Relaxed structures: CeSI

Films of CeSI with (001) faces were cut to different thicknesses. Each has the bulk's composition, and bare surfaces. The in-plane lattice was held at the bulk's, and all atoms relaxed.

CeSI (Pbca), spin-polarized, relaxed in PBEsol:
{"group": "Pbca", "cell": {"a": 7.037, "b": 13.398, "c": 7.363}, "sites": [["Ce", "8c", 0.2399, 0.5748, 0.531], ["I", "8c", 0.1792, 0.1964, 0.9011], ["S", "8c", 0.0017, 0.5337, 0.238]]}

The (001) surface of CeSI (Pbca), 3.7 Å film, spin-polarized, relaxed in PBEsol:
12
Lattice="7.0393 0 0 0 13.3908 0 0 0 16.4951" pbc="T T F"
S 3.518 0.001 6.474
S 0.002 6.696 6.474
Ce 4.615 1.506 8.247
I 4.25 4.684 8.24
Ce 1.095 5.189 8.248
Ce 5.944 8.202 8.247
I 6.309 11.38 8.24
Ce 2.425 11.885 8.248
I 0.731 2.011 8.255
I 2.789 8.707 8.255
S 3.522 -0.001 10.021
S 7.037 6.694 10.021

The (001) surface of CeSI (Pbca), 7.4 Å film, spin-polarized, relaxed in PBEsol:
24
Lattice="7.0393 0 0 0 13.3908 0 0 0 20.1834" pbc="T T F"
I 0.837 3.348 6.563
I 2.683 10.043 6.563
S 5.28 0 6.989
S 5.279 6.695 6.989
Ce 6.653 1.399 8.637
Ce 6.653 5.296 8.638
Ce 3.906 8.094 8.637
Ce 3.906 11.992 8.638
I 4.104 3.348 9.014
I 6.455 10.043 9.014
S 1.76 0 9.553
S 1.76 6.695 9.553
S 5.28 0 10.63
S 5.279 6.695 10.63
I 0.584 3.348 11.17
I 2.936 10.043 11.17
Ce 3.133 1.399 11.546
Ce 3.133 5.296 11.546
Ce 0.386 8.094 11.546
Ce 0.387 11.992 11.546
S 1.76 0 13.195
S 1.76 6.695 13.195
I 4.356 3.348 13.621
I 6.203 10.043 13.621

The (001) surface of CeSI (Pbca), 11.1 Å film, spin-polarized, relaxed in PBEsol:
36
Lattice="7.0393 0 0 0 13.3908 0 0 0 23.8717" pbc="T T F"
S 6.87 6.355 6.739
S 3.689 13.051 6.739
I 0.899 1.99 6.924
I 2.62 8.685 6.924
Ce 5.278 1.067 8.192
Ce 5.281 7.763 8.192
Ce 1.719 5.957 8.47
Ce 1.8 12.652 8.47
I 4.526 4.208 8.635
I 6.033 10.903 8.635
S 0.001 0.495 10.245
S 3.501 0.572 10.151
S 3.518 7.191 10.245
S 0.019 7.268 10.151
I 1.141 3.983 10.982
I 2.379 10.678 10.982
Ce 5.307 5.623 11.626
Ce 5.252 12.318 11.626
Ce 1.787 1.072 12.246
Ce 1.732 7.768 12.246
I 4.66 2.712 12.889
I 5.898 9.408 12.889
S 3.521 6.2 13.627
S 7.038 12.895 13.627
S 7.021 6.123 13.721
S 3.538 12.819 13.721
I 1.006 2.487 15.237
I 2.513 9.183 15.237
Ce 5.239 0.739 15.402
Ce 5.32 7.434 15.402
Ce 1.758 5.628 15.68
Ce 1.761 12.324 15.68
I 4.419 4.705 16.948
I 6.14 11.401 16.948
S 3.35 0.34 17.133
S 0.169 7.036 17.133
